Relaxed structures: HgZn3S3Se

In HgZn3S3Se, every Zn atom was replaced by Be, Mg or Cd. Each began in the structure of HgZn3S3Se, and the atoms and the lattice relaxed within its symmetry.

HgZn3S3Se (R3m), relaxed in PBEsol+D3(BJ) (VASP):
{"group": "R3m", "cell": {"a": 3.88, "c": 38.42}, "sites": [["Hg", "3a", 0, 0, 0.0002], ["S", "3a", 0, 0, 0.1843], ["S", "3a", 0, 0, 0.4394], ["S", "3a", 0, 0, 0.6952], ["Se", "3a", 0, 0, 0.933], ["Zn", "3a", 0, 0, 0.2439], ["Zn", "3a", 0, 0, 0.4993], ["Zn", "3a", 0, 0, 0.7547]]}

HgZn3S3Se (R3m), relaxed in BEEF-vdW (VASP):
{"group": "R3m", "cell": {"a": 4.011, "c": 39.709}, "sites": [["Hg", "3a", 0, 0, 0.0004], ["S", "3a", 0, 0, 0.1844], ["S", "3a", 0, 0, 0.4396], ["S", "3a", 0, 0, 0.6953], ["Se", "3a", 0, 0, 0.9328], ["Zn", "3a", 0, 0, 0.2439], ["Zn", "3a", 0, 0, 0.4991], ["Zn", "3a", 0, 0, 0.7545]]}

HgZn3S3Se (R3m), relaxed in r2SCAN+D3(BJ) (our DFT code):
{"group": "R3m", "cell": {"a": 3.917, "c": 38.826}, "sites": [["Hg", "3a", 0, 0, 0.0001], ["S", "3a", 0, 0, 0.1845], ["S", "3a", 0, 0, 0.4395], ["S", "3a", 0, 0, 0.6952], ["Se", "3a", 0, 0, 0.933], ["Zn", "3a", 0, 0, 0.244], ["Zn", "3a", 0, 0, 0.4992], ["Zn", "3a", 0, 0, 0.7545]]}

HgZn3S3Se (R3m), relaxed in B3LYP (our DFT code):
{"group": "R3m", "cell": {"a": 4.024, "c": 39.658}, "sites": [["Hg", "3a", 0, 0, 0.9994], ["S", "3a", 0, 0, 0.3055], ["S", "3a", 0, 0, 0.5606], ["S", "3a", 0, 0, 0.8153], ["Se", "3a", 0, 0, 0.0668], ["Zn", "3a", 0, 0, 0.2459], ["Zn", "3a", 0, 0, 0.5009], ["Zn", "3a", 0, 0, 0.7556]]}

HgZn3S3Se (R3m), relaxed in LDA (SIESTA):
{"group": "R3m", "cell": {"a": 3.895, "c": 38.606}, "sites": [["Hg", "3a", 0, 0, 0.9992], ["S", "3a", 0, 0, 0.305], ["S", "3a", 0, 0, 0.5607], ["S", "3a", 0, 0, 0.8159], ["Se", "3a", 0, 0, 0.0666], ["Zn", "3a", 0, 0, 0.2454], ["Zn", "3a", 0, 0, 0.5008], ["Zn", "3a", 0, 0, 0.7565]]}

HgBe3S3Se (R3m), relaxed in HSE06 (our DFT code):
{"group": "R3m", "cell": {"a": 3.638, "c": 36.642}, "sites": [["Be", "3a", 0, 0, 0.2405], ["Be", "3a", 0, 0, 0.4989], ["Be", "3a", 0, 0, 0.7575], ["Hg", "3a", 0, 0, 0.9978], ["S", "3a", 0, 0, 0.1839], ["S", "3a", 0, 0, 0.4423], ["S", "3a", 0, 0, 0.7014], ["Se", "3a", 0, 0, 0.9278]]}

HgBe3S3Se (R3m), relaxed in PBEsol (our DFT code):
{"group": "R3m", "cell": {"a": 3.617, "c": 36.522}, "sites": [["Be", "3a", 0, 0, 0.2405], ["Be", "3a", 0, 0, 0.499], ["Be", "3a", 0, 0, 0.7577], ["Hg", "3a", 0, 0, 0.9975], ["S", "3a", 0, 0, 0.1838], ["S", "3a", 0, 0, 0.4422], ["S", "3a", 0, 0, 0.7015], ["Se", "3a", 0, 0, 0.9278]]}

HgBe3S3Se (R3m), relaxed in PBEsol+D3(BJ) (VASP):
{"group": "R3m", "cell": {"a": 3.579, "c": 36.317}, "sites": [["Be", "3a", 0, 0, 0.242], ["Be", "3a", 0, 0, 0.5009], ["Be", "3a", 0, 0, 0.7597], ["Hg", "3a", 0, 0, 0.0028], ["S", "3a", 0, 0, 0.2981], ["S", "3a", 0, 0, 0.5576], ["S", "3a", 0, 0, 0.8163], ["Se", "3a", 0, 0, 0.0725]]}

HgBe3S3Se (R3m), relaxed in r2SCAN+D3(BJ) (our DFT code):
{"group": "R3m", "cell": {"a": 3.618, "c": 36.657}, "sites": [["Be", "3a", 0, 0, 0.2424], ["Be", "3a", 0, 0, 0.5011], ["Be", "3a", 0, 0, 0.7596], ["Hg", "3a", 0, 0, 0.0027], ["S", "3a", 0, 0, 0.2983], ["S", "3a", 0, 0, 0.5576], ["S", "3a", 0, 0, 0.8161], ["Se", "3a", 0, 0, 0.0723]]}

HgBe3S3Se (R3m), relaxed in B3LYP (our DFT code):
{"group": "R3m", "cell": {"a": 3.687, "c": 37.063}, "sites": [["Be", "3a", 0, 0, 0.2425], ["Be", "3a", 0, 0, 0.5014], ["Be", "3a", 0, 0, 0.7598], ["Hg", "3a", 0, 0, 0.0021], ["S", "3a", 0, 0, 0.2982], ["S", "3a", 0, 0, 0.5575], ["S", "3a", 0, 0, 0.8161], ["Se", "3a", 0, 0, 0.0725]]}

HgMg3S3Se (R3m), relaxed in PBEsol (our DFT code):
{"group": "R3m", "cell": {"a": 4.096, "c": 39.805}, "sites": [["Hg", "3a", 0, 0, 0.002], ["Mg", "3a", 0, 0, 0.2464], ["Mg", "3a", 0, 0, 0.4994], ["Mg", "3a", 0, 0, 0.7525], ["S", "3a", 0, 0, 0.1849], ["S", "3a", 0, 0, 0.4379], ["S", "3a", 0, 0, 0.6911], ["Se", "3a", 0, 0, 0.9358]]}

HgMg3S3Se (R3m), relaxed in PBEsol+D3(BJ) (VASP):
{"group": "R3m", "cell": {"a": 4.057, "c": 39.408}, "sites": [["Hg", "3a", 0, 0, 0.002], ["Mg", "3a", 0, 0, 0.2462], ["Mg", "3a", 0, 0, 0.4994], ["Mg", "3a", 0, 0, 0.7528], ["S", "3a", 0, 0, 0.1847], ["S", "3a", 0, 0, 0.4379], ["S", "3a", 0, 0, 0.6915], ["Se", "3a", 0, 0, 0.9356]]}

HgMg3S3Se (R3m), relaxed in r2SCAN+D3(BJ) (our DFT code):
{"group": "R3m", "cell": {"a": 4.085, "c": 39.822}, "sites": [["Hg", "3a", 0, 0, 0.0016], ["Mg", "3a", 0, 0, 0.2462], ["Mg", "3a", 0, 0, 0.4994], ["Mg", "3a", 0, 0, 0.7528], ["S", "3a", 0, 0, 0.1849], ["S", "3a", 0, 0, 0.4381], ["S", "3a", 0, 0, 0.6917], ["Se", "3a", 0, 0, 0.9352]]}

HgMg3S3Se (R3m), relaxed in B3LYP (our DFT code):
{"group": "R3m", "cell": {"a": 4.148, "c": 40.473}, "sites": [["Hg", "3a", 0, 0, 0.9986], ["Mg", "3a", 0, 0, 0.247], ["Mg", "3a", 0, 0, 0.5007], ["Mg", "3a", 0, 0, 0.754], ["S", "3a", 0, 0, 0.3079], ["S", "3a", 0, 0, 0.5616], ["S", "3a", 0, 0, 0.815], ["Se", "3a", 0, 0, 0.0652]]}

HgCd3S3Se (R3m), relaxed in HSE06 (our DFT code):
{"group": "R3m", "cell": {"a": 4.214, "c": 41.275}, "sites": [["Cd", "3a", 0, 0, 0.2489], ["Cd", "3a", 0, 0, 0.5008], ["Cd", "3a", 0, 0, 0.7527], ["Hg", "3a", 0, 0, 0.9977], ["S", "3a", 0, 0, 0.3107], ["S", "3a", 0, 0, 0.5626], ["S", "3a", 0, 0, 0.8144], ["Se", "3a", 0, 0, 0.0623]]}

HgCd3S3Se (R3m), relaxed in PBEsol+D3(BJ) (VASP):
{"group": "R3m", "cell": {"a": 4.142, "c": 40.54}, "sites": [["Cd", "3a", 0, 0, 0.247], ["Cd", "3a", 0, 0, 0.4992], ["Cd", "3a", 0, 0, 0.7513], ["Hg", "3a", 0, 0, 0.0026], ["S", "3a", 0, 0, 0.1853], ["S", "3a", 0, 0, 0.4373], ["S", "3a", 0, 0, 0.6895], ["Se", "3a", 0, 0, 0.9378]]}

HgCd3S3Se (R3m), relaxed in BEEF-vdW (VASP):
{"group": "R3m", "cell": {"a": 4.289, "c": 42.003}, "sites": [["Cd", "3a", 0, 0, 0.2485], ["Cd", "3a", 0, 0, 0.5008], ["Cd", "3a", 0, 0, 0.7531], ["Hg", "3a", 0, 0, 0.9977], ["S", "3a", 0, 0, 0.3101], ["S", "3a", 0, 0, 0.5625], ["S", "3a", 0, 0, 0.8147], ["Se", "3a", 0, 0, 0.0627]]}

HgCd3S3Se (R3m), relaxed in r2SCAN+D3(BJ) (our DFT code):
{"group": "R3m", "cell": {"a": 4.189, "c": 41.007}, "sites": [["Cd", "3a", 0, 0, 0.2487], ["Cd", "3a", 0, 0, 0.5008], ["Cd", "3a", 0, 0, 0.7529], ["Hg", "3a", 0, 0, 0.9976], ["S", "3a", 0, 0, 0.3105], ["S", "3a", 0, 0, 0.5626], ["S", "3a", 0, 0, 0.8146], ["Se", "3a", 0, 0, 0.0623]]}

HgCd3S3Se (R3m), relaxed in B3LYP (our DFT code):
{"group": "R3m", "cell": {"a": 4.281, "c": 41.934}, "sites": [["Cd", "3a", 0, 0, 0.2473], ["Cd", "3a", 0, 0, 0.4992], ["Cd", "3a", 0, 0, 0.7513], ["Hg", "3a", 0, 0, 0.0021], ["S", "3a", 0, 0, 0.1856], ["S", "3a", 0, 0, 0.4375], ["S", "3a", 0, 0, 0.6896], ["Se", "3a", 0, 0, 0.9374]]}

HgCd3S3Se (R3m), held on the lattice of HgZn3S3Se, relaxed in HSE06 (our DFT code):
{"group": "R3m", "cell": {"a": 3.965, "c": 39.068}, "sites": [["Cd", "3a", 0, 0, 0.2466], ["Cd", "3a", 0, 0, 0.4991], ["Cd", "3a", 0, 0, 0.7514], ["Hg", "3a", 0, 0, 0.0025], ["S", "3a", 0, 0, 0.1852], ["S", "3a", 0, 0, 0.4374], ["S", "3a", 0, 0, 0.6897], ["Se", "3a", 0, 0, 0.9382]]}

HgCd3S3Se (R3m), held on the lattice of HgZn3S3Se, relaxed in PBEsol (our DFT code):
{"group": "R3m", "cell": {"a": 3.916, "c": 38.693}, "sites": [["Cd", "3a", 0, 0, 0.2462], ["Cd", "3a", 0, 0, 0.499], ["Cd", "3a", 0, 0, 0.7515], ["Hg", "3a", 0, 0, 0.0026], ["S", "3a", 0, 0, 0.185], ["S", "3a", 0, 0, 0.4374], ["S", "3a", 0, 0, 0.69], ["Se", "3a", 0, 0, 0.9383]]}

HgCd3S3Se (R3m), held on the lattice of HgZn3S3Se, relaxed in r2SCAN (our DFT code):
{"group": "R3m", "cell": {"a": 3.939, "c": 38.999}, "sites": [["Cd", "3a", 0, 0, 0.2463], ["Cd", "3a", 0, 0, 0.499], ["Cd", "3a", 0, 0, 0.7514], ["Hg", "3a", 0, 0, 0.0024], ["S", "3a", 0, 0, 0.1852], ["S", "3a", 0, 0, 0.4375], ["S", "3a", 0, 0, 0.69], ["Se", "3a", 0, 0, 0.9383]]}

HgCd3S3Se (R3m), held on the lattice of HgZn3S3Se, relaxed in PBEsol+D3(BJ) (VASP):
{"group": "R3m", "cell": {"a": 3.88, "c": 38.423}, "sites": [["Cd", "3a", 0, 0, 0.2484], ["Cd", "3a", 0, 0, 0.5011], ["Cd", "3a", 0, 0, 0.754], ["Hg", "3a", 0, 0, 0.9974], ["S", "3a", 0, 0, 0.3099], ["S", "3a", 0, 0, 0.5626], ["S", "3a", 0, 0, 0.815], ["Se", "3a", 0, 0, 0.0616]]}

HgCd3S3Se (R3m), held on the lattice of HgZn3S3Se, relaxed in r2SCAN+D3(BJ) (our DFT code):
{"group": "R3m", "cell": {"a": 3.917, "c": 38.826}, "sites": [["Cd", "3a", 0, 0, 0.2462], ["Cd", "3a", 0, 0, 0.4989], ["Cd", "3a", 0, 0, 0.7514], ["Hg", "3a", 0, 0, 0.0024], ["S", "3a", 0, 0, 0.1851], ["S", "3a", 0, 0, 0.4375], ["S", "3a", 0, 0, 0.6901], ["Se", "3a", 0, 0, 0.9383]]}

HgCd3S3Se (R3m), held on the lattice of HgZn3S3Se, relaxed in B3LYP (our DFT code):
{"group": "R3m", "cell": {"a": 4.024, "c": 39.66}, "sites": [["Cd", "3a", 0, 0, 0.2485], ["Cd", "3a", 0, 0, 0.5009], ["Cd", "3a", 0, 0, 0.7534], ["Hg", "3a", 0, 0, 0.9977], ["S", "3a", 0, 0, 0.3101], ["S", "3a", 0, 0, 0.5625], ["S", "3a", 0, 0, 0.8148], ["Se", "3a", 0, 0, 0.0621]]}
